Relaxed structures: HCoSe2

Hydrostatic pressure was applied to HCoSe2. The atoms and the lattice relaxed at each pressure.

HCoSe2 (Cmcm), unstable to distortion according to a learned potential, relaxed in r2SCAN (VASP):
{"group": "Cmcm", "cell": {"a": 3.564, "b": 15.506, "c": 4.756}, "sites": [["Co", "4c", 0, 0.3179, 0.25], ["H", "4a", 0, 0, 0], ["Se", "4c", 0, 0.0828, 0.75], ["Se", "4c", 0, 0.284, 0.75]]}

HCoSe2 (Cmcm), at 2.5 GPa, relaxed in r2SCAN (VASP):
{"group": "Cmcm", "cell": {"a": 3.53, "b": 15.339, "c": 4.721}, "sites": [["Co", "4c", 0, 0.3178, 0.25], ["H", "4a", 0, 0, 0], ["Se", "4c", 0, 0.0828, 0.75], ["Se", "4c", 0, 0.2852, 0.75]]}

HCoSe2 (Cmcm), at 2.5 GPa, relaxed in PBEsol (VASP):
{"group": "Cmcm", "cell": {"a": 3.521, "b": 15.31, "c": 4.649}, "sites": [["Co", "4c", 0, 0.3189, 0.25], ["H", "4a", 0, 0, 0], ["Se", "4c", 0, 0.0846, 0.75], ["Se", "4c", 0, 0.2829, 0.75]]}

HCoSe2 (Cmcm), at 5 GPa, relaxed in r2SCAN (VASP):
{"group": "Cmcm", "cell": {"a": 3.5, "b": 15.186, "c": 4.692}, "sites": [["Co", "4c", 0, 0.3177, 0.25], ["H", "4a", 0, 0, 0], ["Se", "4c", 0, 0.0828, 0.75], ["Se", "4c", 0, 0.2864, 0.75]]}

HCoSe2 (Cmcm), at 5 GPa, relaxed in PBEsol (VASP):
{"group": "Cmcm", "cell": {"a": 3.49, "b": 15.166, "c": 4.622}, "sites": [["Co", "4c", 0, 0.3188, 0.25], ["H", "4a", 0, 0, 0], ["Se", "4c", 0, 0.0844, 0.75], ["Se", "4c", 0, 0.2842, 0.75]]}

HCoSe2 (Cmcm), at 10 GPa, relaxed in r2SCAN (VASP):
{"group": "Cmcm", "cell": {"a": 3.441, "b": 14.903, "c": 4.653}, "sites": [["Co", "4c", 0, 0.3174, 0.25], ["H", "4a", 0, 0, 0], ["Se", "4c", 0, 0.0826, 0.75], ["Se", "4c", 0, 0.289, 0.75]]}

HCoSe2 (Cmcm), at 10 GPa, relaxed in PBEsol (VASP):
{"group": "Cmcm", "cell": {"a": 3.426, "b": 14.896, "c": 4.589}, "sites": [["Co", "4c", 0, 0.3184, 0.25], ["H", "4a", 0, 0, 0], ["Se", "4c", 0, 0.0841, 0.75], ["Se", "4c", 0, 0.2873, 0.75]]}
